Relaxed structures: ScAlGe

Films of ScAlGe with (100) faces were cut to different thicknesses. Each has the bulk's composition, and bare surfaces. The in-plane lattice was held at the bulk's, and all atoms relaxed.

The (100) surface of ScAlGe (Cmcm), 3.9 Å film, relaxed in r2SCAN (VASP):
12
Lattice="5.5133 0 0 0 9.9329 0 0 0 14.9637" pbc="T T F"
Al 0 4.966 6.417
Al 2.757 4.966 6.417
Ge 4.135 1.045 6.592
Sc 1.378 1.84 6.648
Sc 4.135 8.093 6.648
Ge 1.378 8.888 6.592
Sc 4.135 3.126 8.316
Sc 1.378 6.807 8.316
Ge 1.378 3.922 8.371
Ge 4.135 6.011 8.371
Al 0 0 8.547
Al 2.757 0 8.547

The (100) surface of ScAlGe (Cmcm), 3.9 Å film, relaxed in PBEsol (GPAW):
12
Lattice="5.492 0 0 0 9.7962 0 0 0 14.9637" pbc="T T F"
Ge 4.119 1.003 6.513
Al 0 4.898 6.458
Al 2.746 4.898 6.458
Ge 1.373 8.793 6.513
Sc 1.373 1.892 6.646
Sc 4.119 7.904 6.646
Sc 4.119 3.006 8.318
Sc 1.373 6.79 8.318
Al 0 0 8.506
Al 2.746 0 8.506
Ge 1.373 3.895 8.451
Ge 4.119 5.901 8.451

The (100) surface of ScAlGe (Cmcm), 5.9 Å film, relaxed in r2SCAN (VASP):
18
Lattice="5.5133 0 0 0 9.9329 0 0 0 16.9274" pbc="T T F"
Ge 4.135 1.083 6.455
Sc 1.378 1.751 6.52
Al 0 4.966 6.52
Al 2.757 4.966 6.52
Sc 4.135 8.182 6.52
Ge 1.378 8.849 6.455
Al 0 0 8.464
Al 2.757 0 8.464
Sc 4.135 2.986 8.464
Ge 1.378 3.789 8.464
Ge 4.135 6.144 8.464
Sc 1.378 6.947 8.464
Sc 1.378 1.751 10.407
Al 0 4.966 10.407
Al 2.757 4.966 10.407
Sc 4.135 8.182 10.407
Ge 4.135 1.083 10.472
Ge 1.378 8.849 10.472

The (100) surface of ScAlGe (Cmcm), 5.9 Å film, relaxed in PBEsol (GPAW):
18
Lattice="5.492 0 0 0 9.7962 0 0 0 16.9274" pbc="T T F"
Ge 4.119 1.081 6.436
Ge 1.373 8.715 6.436
Sc 1.373 1.758 6.546
Al 0 4.898 6.49
Al 2.746 4.898 6.49
Sc 4.119 8.039 6.546
Al 0 0 8.464
Al 2.746 0 8.464
Sc 4.119 2.95 8.464
Ge 1.373 3.755 8.464
Ge 4.119 6.041 8.464
Sc 1.373 6.846 8.464
Sc 1.373 1.758 10.381
Al 0 4.898 10.438
Al 2.746 4.898 10.438
Sc 4.119 8.039 10.381
Ge 4.119 1.081 10.491
Ge 1.373 8.715 10.491

The (100) surface of ScAlGe (Cmcm), 7.9 Å film, relaxed in r2SCAN (VASP):
24
Lattice="5.5133 0 0 0 9.9329 0 0 0 18.8911" pbc="T T F"
Al 0 4.966 6.428
Al 2.757 4.966 6.428
Ge 4.135 1.059 6.503
Ge 1.378 8.874 6.503
Sc 1.378 1.76 6.57
Sc 4.135 8.172 6.57
Sc 4.135 3.015 8.426
Ge 1.378 3.84 8.375
Ge 4.135 6.092 8.375
Sc 1.378 6.918 8.426
Al 0 0 8.504
Al 2.757 0 8.504
Al 0 4.966 10.387
Al 2.757 4.966 10.387
Ge 4.135 1.126 10.516
Sc 1.378 1.951 10.465
Sc 4.135 7.982 10.465
Ge 1.378 8.807 10.516
Sc 4.135 3.206 12.321
Sc 1.378 6.727 12.321
Ge 1.378 3.907 12.388
Ge 4.135 6.026 12.388
Al 0 0 12.463
Al 2.757 0 12.463

The (100) surface of ScAlGe (Cmcm), 7.9 Å film, relaxed in PBEsol (GPAW):
24
Lattice="5.492 0 0 0 9.7962 0 0 0 18.8911" pbc="T T F"
Al 0 4.898 6.41
Al 2.746 4.898 6.41
Ge 4.119 1.056 6.47
Ge 1.373 8.741 6.47
Sc 1.373 1.782 6.57
Sc 4.119 8.014 6.57
Sc 4.119 2.969 8.436
Ge 1.373 3.799 8.393
Ge 4.119 5.997 8.393
Sc 1.373 6.827 8.436
Al 0 0 8.481
Al 2.746 0 8.481
Al 0 4.898 10.41
Al 2.746 4.898 10.41
Ge 4.119 1.099 10.499
Sc 1.373 1.929 10.456
Sc 4.119 7.867 10.456
Ge 1.373 8.697 10.499
Sc 4.119 3.116 12.321
Sc 1.373 6.68 12.321
Ge 1.373 3.842 12.421
Ge 4.119 5.954 12.421
Al 0 0 12.481
Al 2.746 0 12.481

The (100) surface of ScAlGe (Cmcm), 9.8 Å film, relaxed in r2SCAN (VASP):
30
Lattice="5.5133 0 0 0 9.9329 0 0 0 20.8548" pbc="T T F"
Ge 4.135 1.132 6.445
Ge 1.378 8.801 6.445
Sc 1.378 1.771 6.549
Al 0 4.966 6.468
Al 2.757 4.966 6.468
Sc 4.135 8.162 6.549
Al 0 0 8.427
Al 2.757 0 8.427
Ge 1.378 3.835 8.406
Ge 4.135 6.098 8.406
Sc 4.135 3.015 8.475
Sc 1.378 6.918 8.475
Ge 4.135 1.091 10.427
Sc 1.378 1.889 10.427
Al 0 4.966 10.427
Al 2.757 4.966 10.427
Sc 4.135 8.044 10.427
Ge 1.378 8.842 10.427
Al 0 0 12.428
Al 2.757 0 12.428
Sc 4.135 3.015 12.379
Ge 1.378 3.835 12.449
Ge 4.135 6.098 12.449
Sc 1.378 6.918 12.379
Sc 1.378 1.771 14.306
Sc 4.135 8.162 14.306
Ge 4.135 1.132 14.41
Al 0 4.966 14.387
Al 2.757 4.966 14.387
Ge 1.378 8.801 14.41

The (100) surface of ScAlGe (Cmcm), 9.8 Å film, relaxed in PBEsol (GPAW):
30
Lattice="5.492 0 0 0 9.7962 0 0 0 20.8548" pbc="T T F"
Ge 4.119 1.142 6.423
Al 0 4.898 6.426
Al 2.746 4.898 6.426
Ge 1.373 8.655 6.423
Sc 1.373 1.782 6.556
Sc 4.119 8.015 6.556
Al 0 0 8.416
Al 2.746 0 8.416
Ge 1.373 3.794 8.406
Ge 4.119 6.002 8.406
Sc 4.119 2.98 8.486
Sc 1.373 6.816 8.486
Ge 4.119 1.075 10.427
Sc 1.373 1.869 10.427
Al 0 4.898 10.427
Al 2.746 4.898 10.427
Sc 4.119 7.928 10.427
Ge 1.373 8.721 10.427
Al 0 0 12.439
Al 2.746 0 12.439
Sc 4.119 2.98 12.369
Ge 1.373 3.794 12.449
Ge 4.119 6.002 12.449
Sc 1.373 6.816 12.369
Sc 1.373 1.782 14.299
Sc 4.119 8.015 14.299
Ge 4.119 1.142 14.431
Al 0 4.898 14.428
Al 2.746 4.898 14.428
Ge 1.373 8.655 14.431
